Relaxed structures: HfCuSi2

In HfCuSi2, every Hf atom was replaced by Ti, Zr or Ta. Each began in the structure of HfCuSi2, and the atoms and the lattice relaxed within its symmetry.

HfCuSi2 (P4/nmm), relaxed in MS-B86bl (VASP):
{"group": "P4/nmm", "origin": 2, "cell": {"a": 3.67, "c": 8.903}, "sites": [["Cu", "2a", 0.25, 0.75, 0], ["Hf", "2c", 0.25, 0.25, 0.735], ["Si", "2b", 0.25, 0.75, 0.5], ["Si", "2c", 0.25, 0.25, 0.174]]}

TiCuSi2 (P4/nmm), relaxed in PBEsol (our DFT code):
{"group": "P4/nmm", "origin": 2, "cell": {"a": 3.56, "c": 8.433}, "sites": [["Cu", "2a", 0.25, 0.75, 0], ["Si", "2b", 0.25, 0.75, 0.5], ["Si", "2c", 0.25, 0.25, 0.1905], ["Ti", "2c", 0.25, 0.25, 0.7317]]}

TiCuSi2 (P4/nmm), relaxed in MS-B86bl (VASP):
{"group": "P4/nmm", "origin": 2, "cell": {"a": 3.584, "c": 8.491}, "sites": [["Cu", "2a", 0.25, 0.75, 0], ["Si", "2b", 0.25, 0.75, 0.5], ["Si", "2c", 0.25, 0.25, 0.1892], ["Ti", "2c", 0.25, 0.25, 0.7326]]}

TiCuSi2 (P4/nmm), relaxed in r2SCAN+SOC (our DFT code):
{"group": "P4/nmm", "origin": 2, "cell": {"a": 3.571, "c": 8.521}, "sites": [["Cu", "2a", 0.25, 0.75, 0], ["Si", "2b", 0.25, 0.75, 0.5], ["Si", "2c", 0.25, 0.25, 0.1877], ["Ti", "2c", 0.25, 0.25, 0.7312]]}

TiCuSi2 (P4/nmm), relaxed in HSE06 (our DFT code):
{"group": "P4/nmm", "origin": 2, "cell": {"a": 3.568, "c": 8.525}, "sites": [["Cu", "2a", 0.25, 0.75, 0], ["Si", "2b", 0.25, 0.75, 0.5], ["Si", "2c", 0.25, 0.25, 0.1916], ["Ti", "2c", 0.25, 0.25, 0.7303]]}

ZrCuSi2 (P4/nmm), relaxed in MS-B86bl (VASP):
{"group": "P4/nmm", "origin": 2, "cell": {"a": 3.692, "c": 9.055}, "sites": [["Cu", "2a", 0.25, 0.75, 0], ["Si", "2b", 0.25, 0.75, 0.5], ["Si", "2c", 0.25, 0.25, 0.169], ["Zr", "2c", 0.25, 0.25, 0.7357]]}

ZrCuSi2 (P4/nmm), relaxed in r2SCAN+SOC (our DFT code):
{"group": "P4/nmm", "origin": 2, "cell": {"a": 3.686, "c": 9.106}, "sites": [["Cu", "2a", 0.25, 0.75, 0], ["Si", "2b", 0.25, 0.75, 0.5], ["Si", "2c", 0.25, 0.25, 0.1662], ["Zr", "2c", 0.25, 0.25, 0.7351]]}

ZrCuSi2 (P4/nmm), relaxed in HSE06 (our DFT code):
{"group": "P4/nmm", "origin": 2, "cell": {"a": 3.693, "c": 9.039}, "sites": [["Cu", "2a", 0.25, 0.75, 0], ["Si", "2b", 0.25, 0.75, 0.5], ["Si", "2c", 0.25, 0.25, 0.1712], ["Zr", "2c", 0.25, 0.25, 0.735]]}

TaCuSi2 (P4/nmm), relaxed in PBEsol (our DFT code):
{"group": "P4/nmm", "origin": 2, "cell": {"a": 3.565, "c": 8.637}, "sites": [["Cu", "2a", 0.25, 0.75, 0], ["Si", "2b", 0.25, 0.75, 0.5], ["Si", "2c", 0.25, 0.25, 0.1853], ["Ta", "2c", 0.25, 0.25, 0.7268]]}

TaCuSi2 (P4/nmm), relaxed in MS-B86bl (VASP):
{"group": "P4/nmm", "origin": 2, "cell": {"a": 3.578, "c": 8.65}, "sites": [["Cu", "2a", 0.25, 0.75, 0], ["Si", "2b", 0.25, 0.75, 0.5], ["Si", "2c", 0.25, 0.25, 0.1859], ["Ta", "2c", 0.25, 0.25, 0.7268]]}

TaCuSi2 (P4/nmm), relaxed in r2SCAN+SOC (our DFT code):
{"group": "P4/nmm", "origin": 2, "cell": {"a": 3.571, "c": 8.696}, "sites": [["Cu", "2a", 0.25, 0.75, 0], ["Si", "2b", 0.25, 0.75, 0.5], ["Si", "2c", 0.25, 0.25, 0.184], ["Ta", "2c", 0.25, 0.25, 0.7261]]}

TaCuSi2 (P4/nmm), relaxed in HSE06 (our DFT code):
{"group": "P4/nmm", "origin": 2, "cell": {"a": 3.572, "c": 8.727}, "sites": [["Cu", "2a", 0.25, 0.75, 0], ["Si", "2b", 0.25, 0.75, 0.5], ["Si", "2c", 0.25, 0.25, 0.1868], ["Ta", "2c", 0.25, 0.25, 0.725]]}

TaCuSi2 (P4/nmm), held on the lattice of HfCuSi2, relaxed in r2SCAN (our DFT code):
{"group": "P4/nmm", "origin": 2, "cell": {"a": 3.663, "c": 8.976}, "sites": [["Cu", "2a", 0.25, 0.75, 0], ["Si", "2b", 0.25, 0.75, 0.5], ["Si", "2c", 0.25, 0.25, 0.1818], ["Ta", "2c", 0.25, 0.25, 0.7239]]}

TaCuSi2 (P4/nmm), held on the lattice of HfCuSi2, relaxed in PBEsol (our DFT code):
{"group": "P4/nmm", "origin": 2, "cell": {"a": 3.655, "c": 8.851}, "sites": [["Cu", "2a", 0.25, 0.75, 0], ["Si", "2b", 0.25, 0.75, 0.5], ["Si", "2c", 0.25, 0.25, 0.1833], ["Ta", "2c", 0.25, 0.25, 0.7253]]}

TaCuSi2 (P4/nmm), held on the lattice of HfCuSi2, relaxed in MS-B86bl (VASP):
{"group": "P4/nmm", "origin": 2, "cell": {"a": 3.67, "c": 8.904}, "sites": [["Cu", "2a", 0.25, 0.75, 0], ["Si", "2b", 0.25, 0.75, 0.5], ["Si", "2c", 0.25, 0.25, 0.184], ["Ta", "2c", 0.25, 0.25, 0.7248]]}

TaCuSi2 (P4/nmm), held on the lattice of HfCuSi2, relaxed in r2SCAN+SOC (our DFT code):
{"group": "P4/nmm", "origin": 2, "cell": {"a": 3.661, "c": 8.975}, "sites": [["Cu", "2a", 0.25, 0.75, 0], ["Si", "2b", 0.25, 0.75, 0.5], ["Si", "2c", 0.25, 0.25, 0.1819], ["Ta", "2c", 0.25, 0.25, 0.7238]]}

TaCuSi2 (P4/nmm), held on the lattice of HfCuSi2, relaxed in HSE06 (our DFT code):
{"group": "P4/nmm", "origin": 2, "cell": {"a": 3.677, "c": 8.966}, "sites": [["Cu", "2a", 0.25, 0.75, 0], ["Si", "2b", 0.25, 0.75, 0.5], ["Si", "2c", 0.25, 0.25, 0.1857], ["Ta", "2c", 0.25, 0.25, 0.7229]]}
